Relaxed structures: Ba2BiVN4

In Ba2BiVN4, every Bi atom was replaced by P or As. Each began in the structure of Ba2BiVN4, and the atoms and the lattice relaxed within its symmetry.

Ba2BiVN4 (P4mm), unstable to distortion according to a learned potential, relaxed in PBEsol (VASP):
{"group": "P4mm", "cell": {"a": 4.021, "c": 8.72}, "sites": [["Ba", "1a", 0, 0, 0.1988], ["Ba", "1b", 0.5, 0.5, 0.8822], ["Bi", "1a", 0, 0, 0.5938], ["N", "1a", 0, 0, 0.8533], ["N", "1b", 0.5, 0.5, 0.1966], ["N", "2c", 0, 0.5, 0.4418], ["V", "1b", 0.5, 0.5, 0.3917]]}
